Relaxed structures: TiAl2

In TiAl2, every Ti atom was replaced by Hf or Ta. Each began in the structure of TiAl2, and the atoms and the lattice relaxed within its symmetry.

HfAl2 (I4/mmm), relaxed in PBEsol:
{"group": "I4/mmm", "cell": {"a": 3.058, "c": 11.234}, "sites": [["Al", "4e", 0, 0, 0.3275], ["Hf", "2a", 0, 0, 0]]}

HfAl2 (I4/mmm), held on the lattice of TiAl2, relaxed in PBEsol:
{"group": "I4/mmm", "cell": {"a": 2.859, "c": 11.661}, "sites": [["Al", "4e", 0, 0, 0.3281], ["Hf", "2a", 0, 0, 0]]}
